Relaxed structures: Ga2Al3As4Sb

Films of Ga2Al3As4Sb with (11-20) faces were cut to different thicknesses. Each has the bulk's composition, and bare surfaces. Indices refer to the conventional cell of the ordered crystal (R3m). The in-plane lattice was held at the bulk's, and all atoms relaxed.

Ga2Al3As4Sb (R3m), relaxed in PBE (VASP):
{"group": "R3m", "cell": {"a": 4.126, "c": 50.526}, "sites": [["Al", "3a", 0, 0, 0.4002], ["Al", "3a", 0, 0, 0.6034], ["Al", "3a", 0, 0, 0.7984], ["As", "3a", 0, 0, 0.1473], ["As", "3a", 0, 0, 0.351], ["As", "3a", 0, 0, 0.7492], ["As", "3a", 0, 0, 0.9522], ["Ga", "3a", 0, 0, 0.0017], ["Ga", "3a", 0, 0, 0.1964], ["Sb", "3a", 0, 0, 0.5501]]}

The (11-20) surface of Ga2Al3As4Sb (R3m), 4.1 Å film, relaxed in PBE (VASP):
20
Lattice="17.0096 -0.0021 0 -1.0002 7.0769 0 0 0 15.0625" pbc="T T F"
Sb 4.856 6.89 6.013
As 15.83 1.187 6.308
As 8.906 2.727 6.305
As 1.794 3.979 6.312
As 11.858 5.511 6.329
Ga 6.73 2.021 7.243
Al 2.577 6.129 7.234
Al 13.667 0.548 7.291
Ga -0.384 3.322 7.263
Al 9.71 4.83 7.307
Al 10.21 1.292 7.755
Al 3.077 2.59 7.828
Al 13.167 4.087 7.772
Ga 6.23 5.56 7.82
Ga -0.884 6.861 7.8
As 12.358 1.972 8.733
As 2.294 0.44 8.751
As 15.329 4.726 8.754
As 8.406 6.265 8.757
Sb 5.356 3.352 9.05

The (11-20) surface of Ga2Al3As4Sb (R3m), 6.2 Å film, relaxed in PBE (VASP):
30
Lattice="17.0096 -0.0021 0 -1.0002 7.0769 0 0 0 17.125" pbc="T T F"
Sb 5.033 6.644 6.059
As 15.995 1.021 6.302
As 9.159 2.507 6.32
As 1.89 3.868 6.31
As 12.038 5.315 6.326
Ga 6.792 2.003 6.783
Ga -0.435 3.343 6.918
Al 2.521 6.172 6.916
Al 13.677 0.526 6.953
Al 9.73 4.81 6.971
Ga 16.777 0.143 8.562
As 2.289 0.501 8.562
Al 9.916 1.637 8.562
As 12.414 1.934 8.562
Al 2.641 3.023 8.562
Sb 5.337 3.347 8.562
Al 12.817 4.439 8.562
As 15.306 4.727 8.562
Ga 5.909 5.959 8.562
As 8.438 6.223 8.562
Al 13.677 0.526 10.172
Ga -0.435 3.343 10.207
Al 9.73 4.81 10.154
Al 2.521 6.172 10.209
Ga 6.792 2.003 10.342
As 15.995 1.021 10.823
As 9.159 2.507 10.805
As 1.89 3.868 10.815
As 12.038 5.315 10.799
Sb 5.033 6.644 11.066

The (11-20) surface of Ga2Al3As4Sb (R3m), 8.2 Å film, relaxed in PBE (VASP):
40
Lattice="17.0096 -0.0021 0 -1.0002 7.0769 0 0 0 19.1875" pbc="T T F"
Sb 5.017 6.658 5.917
As 15.97 1.035 6.311
As 9.167 2.507 6.307
As 1.899 3.852 6.319
As 12.059 5.319 6.333
Ga 6.827 1.929 6.844
Ga -0.39 3.305 7.047
Al 2.597 6.117 7.008
Al 13.703 0.49 7.097
Al 9.795 4.761 7.089
Ga 6.007 5.85 8.302
Ga 16.858 0.071 8.447
Al 9.939 1.564 8.473
Al 2.739 2.919 8.463
Al 12.897 4.366 8.466
As 2.335 0.433 8.608
As 12.42 1.898 8.642
Sb 5.411 3.283 8.615
As 15.367 4.684 8.646
As 8.483 6.169 8.61
As 15.867 1.145 10.542
As 11.919 5.437 10.546
As 8.983 2.631 10.577
As 1.835 3.971 10.58
Sb 4.911 6.821 10.572
Al 13.397 0.827 10.721
Ga 16.358 3.609 10.74
Al 9.439 5.102 10.715
Al 2.239 6.457 10.725
Ga 6.507 2.312 10.886
Al 10.295 1.222 12.098
Al 13.203 4.028 12.091
Ga -0.89 6.843 12.14
Al 3.097 2.579 12.18
Ga 6.327 5.467 12.344
As 2.399 0.314 12.869
As 12.559 1.78 12.855
As 15.47 4.573 12.876
As 8.666 6.045 12.881
Sb 5.517 3.12 13.271
